Relaxed structures: YbMn2Sb2

In YbMn2Sb2, every Yb atom was replaced by La, Eu or Lu. Each began in the structure of YbMn2Sb2, and the atoms and the lattice relaxed within its symmetry.

YbMn2Sb2 (P-3m1), spin-polarized, relaxed in PBEsol (our DFT code) (doubtful):
{"group": "P-3m1", "cell": {"a": 4.338, "c": 7.119}, "sites": [["Mn", "2d", "1/3", "2/3", 0.3838], ["Sb", "2d", "1/3", "2/3", 0.7485], ["Yb", "1a", 0, 0, 0]]}

YbMn2Sb2 (P-3m1), spin-polarized, relaxed in vdW-DF2 (VASP):
{"group": "P-3m1", "cell": {"a": 4.564, "c": 7.613}, "sites": [["Mn", "2d", "1/3", "2/3", 0.3892], ["Sb", "2d", "1/3", "2/3", 0.744], ["Yb", "1a", 0, 0, 0]]}

YbMn2Sb2 (P-3m1), spin-polarized, relaxed in AM05+U (VASP):
{"group": "P-3m1", "cell": {"a": 4.354, "c": 7.27}, "sites": [["Mn", "2d", "1/3", "2/3", 0.3873], ["Sb", "2d", "1/3", "2/3", 0.7445], ["Yb", "1a", 0, 0, 0]]}

YbMn2Sb2 (P-3m1), spin-polarized, relaxed in r2SCAN (our DFT code):
{"group": "P-3m1", "cell": {"a": 4.501, "c": 7.295}, "sites": [["Mn", "2d", "1/3", "2/3", 0.3779], ["Sb", "2d", "1/3", "2/3", 0.7509], ["Yb", "1a", 0, 0, 0]]}

YbMn2Sb2 (P-3m1), spin-polarized, relaxed in HSE06 (our DFT code):
{"group": "P-3m1", "cell": {"a": 4.578, "c": 7.473}, "sites": [["Mn", "2d", "1/3", "2/3", 0.3762], ["Sb", "2d", "1/3", "2/3", 0.749], ["Yb", "1a", 0, 0, 0]]}

LaMn2Sb2 (P-3m1), spin-polarized, relaxed in vdW-DF2 (VASP):
{"group": "P-3m1", "cell": {"a": 4.647, "c": 7.566}, "sites": [["La", "1a", 0, 0, 0], ["Mn", "2d", "1/3", "2/3", 0.3744], ["Sb", "2d", "1/3", "2/3", 0.734]]}

LaMn2Sb2 (P-3m1), spin-polarized, relaxed in AM05+U (VASP):
{"group": "P-3m1", "cell": {"a": 4.434, "c": 7.266}, "sites": [["La", "1a", 0, 0, 0], ["Mn", "2d", "1/3", "2/3", 0.3748], ["Sb", "2d", "1/3", "2/3", 0.7327]]}

LaMn2Sb2 (P-3m1), spin-polarized, relaxed in r2SCAN (our DFT code):
{"group": "P-3m1", "cell": {"a": 4.55, "c": 7.49}, "sites": [["La", "1a", 0, 0, 0], ["Mn", "2d", "1/3", "2/3", 0.3745], ["Sb", "2d", "1/3", "2/3", 0.7373]]}

LaMn2Sb2 (P-3m1), spin-polarized, relaxed in HSE06 (our DFT code):
{"group": "P-3m1", "cell": {"a": 4.584, "c": 7.529}, "sites": [["La", "1a", 0, 0, 0], ["Mn", "2d", "1/3", "2/3", 0.3722], ["Sb", "2d", "1/3", "2/3", 0.7415]]}

EuMn2Sb2 (P3m1), spin-polarized, relaxed in PBEsol (our DFT code) (doubtful):
{"group": "P3m1", "cell": {"a": 4.382, "c": 7.353}, "sites": [["Eu", "1a", 0, 0, 0.9969], ["Mn", "1b", "1/3", "2/3", 0.3871], ["Mn", "1c", "2/3", "1/3", 0.6156], ["Sb", "1b", "1/3", "2/3", 0.7391], ["Sb", "1c", "2/3", "1/3", 0.2613]]}

EuMn2Sb2 (P3m1), spin-polarized, relaxed in vdW-DF2 (VASP):
{"group": "P3m1", "cell": {"a": 4.613, "c": 7.731}, "sites": [["Eu", "1a", 0, 0, 0.9979], ["Mn", "1b", "1/3", "2/3", 0.3886], ["Mn", "1c", "2/3", "1/3", 0.6136], ["Sb", "1b", "1/3", "2/3", 0.7372], ["Sb", "1c", "2/3", "1/3", 0.2628]]}

EuMn2Sb2 (P3m1), spin-polarized, relaxed in AM05+U (VASP):
{"group": "P3m1", "cell": {"a": 4.407, "c": 7.564}, "sites": [["Eu", "1a", 0, 0, 0.9992], ["Mn", "1b", "1/3", "2/3", 0.3898], ["Mn", "1c", "2/3", "1/3", 0.6109], ["Sb", "1b", "1/3", "2/3", 0.733], ["Sb", "1c", "2/3", "1/3", 0.2671]]}

EuMn2Sb2 (P3m1), spin-polarized, relaxed in r2SCAN (our DFT code):
{"group": "P3m1", "cell": {"a": 4.559, "c": 7.567}, "sites": [["Eu", "1a", 0, 0, 0.9981], ["Mn", "1b", "1/3", "2/3", 0.3811], ["Mn", "1c", "2/3", "1/3", 0.6207], ["Sb", "1b", "1/3", "2/3", 0.7398], ["Sb", "1c", "2/3", "1/3", 0.2603]]}

EuMn2Sb2 (P3m1), spin-polarized, relaxed in HSE06 (our DFT code):
{"group": "P3m1", "cell": {"a": 4.622, "c": 7.692}, "sites": [["Eu", "1a", 0, 0, 0.9997], ["Mn", "1b", "1/3", "2/3", 0.3785], ["Mn", "1c", "2/3", "1/3", 0.6219], ["Sb", "1b", "1/3", "2/3", 0.7402], ["Sb", "1c", "2/3", "1/3", 0.2596]]}

LuMn2Sb2 (P-3m1), spin-polarized, relaxed in vdW-DF2 (VASP):
{"group": "P-3m1", "cell": {"a": 4.51, "c": 7.223}, "sites": [["Lu", "1a", 0, 0, 0], ["Mn", "2d", "1/3", "2/3", 0.3807], ["Sb", "2d", "1/3", "2/3", 0.755]]}

LuMn2Sb2 (P-3m1), spin-polarized, relaxed in AM05+U (VASP):
{"group": "P-3m1", "cell": {"a": 4.333, "c": 6.802}, "sites": [["Lu", "1a", 0, 0, 0], ["Mn", "2d", "1/3", "2/3", 0.3701], ["Sb", "2d", "1/3", "2/3", 0.7509]]}

LuMn2Sb2 (P-3m1), spin-polarized, relaxed in r2SCAN (our DFT code):
{"group": "P-3m1", "cell": {"a": 4.431, "c": 7.066}, "sites": [["Lu", "1a", 0, 0, 0], ["Mn", "2d", "1/3", "2/3", 0.3743], ["Sb", "2d", "1/3", "2/3", 0.758]]}

LuMn2Sb2 (P-3m1), spin-polarized, relaxed in HSE06 (our DFT code):
{"group": "P-3m1", "cell": {"a": 4.498, "c": 7.095}, "sites": [["Lu", "1a", 0, 0, 0], ["Mn", "2d", "1/3", "2/3", 0.3692], ["Sb", "2d", "1/3", "2/3", 0.761]]}
